Relaxed structures: Co

In pure Co, one Co atom in 36 was replaced by Ga, As or Ir. All runs used one cell of 36 atoms, in which the atoms and the lattice relaxed.

Ga substituting for Co in Co (P63/mmc), 1 in 36, spin-polarized, relaxed in r2SCAN:
{"group": "P-6m2", "cell": {"a": 7.431, "c": 8.058}, "sites": [["Co", "1b", 0, 0, 0.5], ["Co", "1c", "1/3", "2/3", 0], ["Co", "1d", "1/3", "2/3", 0.5], ["Co", "1e", "2/3", "1/3", 0], ["Co", "1f", "2/3", "1/3", 0.5], ["Co", "6l", 0.0004, 0.3382, 0], ["Co", "6m", 0.3335, 0.0001, 0.5], ["Co", "6n", 0.1121, 0.556, 0.2506], ["Co", "6n", 0.1124, 0.2248, 0.2545], ["Co", "6n", 0.4453, 0.2227, 0.2496], ["Ga", "1a", 0, 0, 0]]}

Ga substituting for Co in Co (P63/mmc), 1 in 36, spin-polarized, relaxed in PBEsol:
{"group": "P-6m2", "cell": {"a": 7.383, "c": 7.963}, "sites": [["Co", "1b", 0, 0, 0.5], ["Co", "1c", "1/3", "2/3", 0], ["Co", "1d", "1/3", "2/3", 0.5], ["Co", "1e", "2/3", "1/3", 0], ["Co", "1f", "2/3", "1/3", 0.5], ["Co", "6l", 0.0001, 0.3376, 0], ["Co", "6m", 0.0002, 0.3339, 0.5], ["Co", "6n", 0.1116, 0.5558, 0.2504], ["Co", "6n", 0.1124, 0.2247, 0.2546], ["Co", "6n", 0.4447, 0.2223, 0.2498], ["Ga", "1a", 0, 0, 0]]}

Ga substituting for Co in Co (P63/mmc), 1 in 36, spin-polarized, relaxed in r2SCAN+rVV10:
{"group": "P-6m2", "cell": {"a": 7.406, "c": 8.03}, "sites": [["Co", "1b", 0, 0, 0.5], ["Co", "1c", "1/3", "2/3", 0], ["Co", "1d", "1/3", "2/3", 0.5], ["Co", "1e", "2/3", "1/3", 0], ["Co", "1f", "2/3", "1/3", 0.5], ["Co", "6l", 0.0004, 0.338, 0], ["Co", "6m", 0.3335, 0.0001, 0.5], ["Co", "6n", 0.112, 0.556, 0.2506], ["Co", "6n", 0.1124, 0.2247, 0.2543], ["Co", "6n", 0.4453, 0.2226, 0.2496], ["Ga", "1a", 0, 0, 0]]}

As substituting for Co in Co (P63/mmc), 1 in 36, spin-polarized, relaxed in r2SCAN:
{"group": "P-6m2", "cell": {"a": 7.433, "c": 8.056}, "sites": [["As", "1a", 0, 0, 0], ["Co", "1b", 0, 0, 0.5], ["Co", "1c", "1/3", "2/3", 0], ["Co", "1d", "1/3", "2/3", 0.5], ["Co", "1e", "2/3", "1/3", 0], ["Co", "1f", "2/3", "1/3", 0.5], ["Co", "6l", 0.339, 0.0003, 0], ["Co", "6m", 0.0002, 0.3335, 0.5], ["Co", "6n", 0.112, 0.556, 0.2505], ["Co", "6n", 0.1126, 0.2252, 0.2552], ["Co", "6n", 0.4461, 0.223, 0.2505]]}

As substituting for Co in Co (P63/mmc), 1 in 36, spin-polarized, relaxed in PBEsol:
{"group": "P-6m2", "cell": {"a": 7.384, "c": 7.957}, "sites": [["As", "1a", 0, 0, 0], ["Co", "1b", 0, 0, 0.5], ["Co", "1c", "1/3", "2/3", 0], ["Co", "1d", "1/3", "2/3", 0.5], ["Co", "1e", "2/3", "1/3", 0], ["Co", "1f", "2/3", "1/3", 0.5], ["Co", "6l", 0.3384, 0.0008, 0], ["Co", "6m", 0.0005, 0.3341, 0.5], ["Co", "6n", 0.1115, 0.5558, 0.2504], ["Co", "6n", 0.1124, 0.2247, 0.2543], ["Co", "6n", 0.445, 0.2225, 0.2508]]}

As substituting for Co in Co (P63/mmc), 1 in 36, spin-polarized, relaxed in r2SCAN+rVV10:
{"group": "P-6m2", "cell": {"a": 7.409, "c": 8.028}, "sites": [["As", "1a", 0, 0, 0], ["Co", "1b", 0, 0, 0.5], ["Co", "1c", "1/3", "2/3", 0], ["Co", "1d", "1/3", "2/3", 0.5], ["Co", "1e", "2/3", "1/3", 0], ["Co", "1f", "2/3", "1/3", 0.5], ["Co", "6l", 0.3388, 0.0003, 0], ["Co", "6m", 0.0002, 0.3336, 0.5], ["Co", "6n", 0.1119, 0.556, 0.2506], ["Co", "6n", 0.1125, 0.2251, 0.2551], ["Co", "6n", 0.4459, 0.223, 0.2505]]}

Ir substituting for Co in Co (P63/mmc), 1 in 36, spin-polarized, relaxed in r2SCAN:
{"group": "P-6m2", "cell": {"a": 7.437, "c": 8.065}, "sites": [["Co", "1b", 0, 0, 0.5], ["Co", "1c", "1/3", "2/3", 0], ["Co", "1d", "1/3", "2/3", 0.5], ["Co", "1e", "2/3", "1/3", 0], ["Co", "1f", "2/3", "1/3", 0.5], ["Co", "6l", 0.0004, 0.3388, 0], ["Co", "6m", 0.3351, 0.001, 0.5], ["Co", "6n", 0.112, 0.556, 0.2502], ["Co", "6n", 0.1131, 0.2262, 0.2552], ["Co", "6n", 0.4449, 0.2224, 0.2495], ["Ir", "1a", 0, 0, 0]]}

Ir substituting for Co in Co (P63/mmc), 1 in 36, spin-polarized, relaxed in PBEsol:
{"group": "P-6m2", "cell": {"a": 7.406, "c": 7.967}, "sites": [["Co", "1b", 0, 0, 0.5], ["Co", "1c", "1/3", "2/3", 0], ["Co", "1d", "1/3", "2/3", 0.5], ["Co", "1e", "2/3", "1/3", 0], ["Co", "1f", "2/3", "1/3", 0.5], ["Co", "6l", 0.0004, 0.3379, 0], ["Co", "6m", 0.3345, 0.0008, 0.5], ["Co", "6n", 0.1114, 0.5557, 0.2507], ["Co", "6n", 0.113, 0.2259, 0.254], ["Co", "6n", 0.4449, 0.2225, 0.2501], ["Ir", "1a", 0, 0, 0]]}

Ir substituting for Co in Co (P63/mmc), 1 in 36, spin-polarized, relaxed in r2SCAN+rVV10:
{"group": "P-6m2", "cell": {"a": 7.414, "c": 8.039}, "sites": [["Co", "1b", 0, 0, 0.5], ["Co", "1c", "1/3", "2/3", 0], ["Co", "1d", "1/3", "2/3", 0.5], ["Co", "1e", "2/3", "1/3", 0], ["Co", "1f", "2/3", "1/3", 0.5], ["Co", "6l", 0.0005, 0.3388, 0], ["Co", "6m", 0.335, 0.001, 0.5], ["Co", "6n", 0.1119, 0.5559, 0.2503], ["Co", "6n", 0.1131, 0.2262, 0.2551], ["Co", "6n", 0.4448, 0.2224, 0.2495], ["Ir", "1a", 0, 0, 0]]}
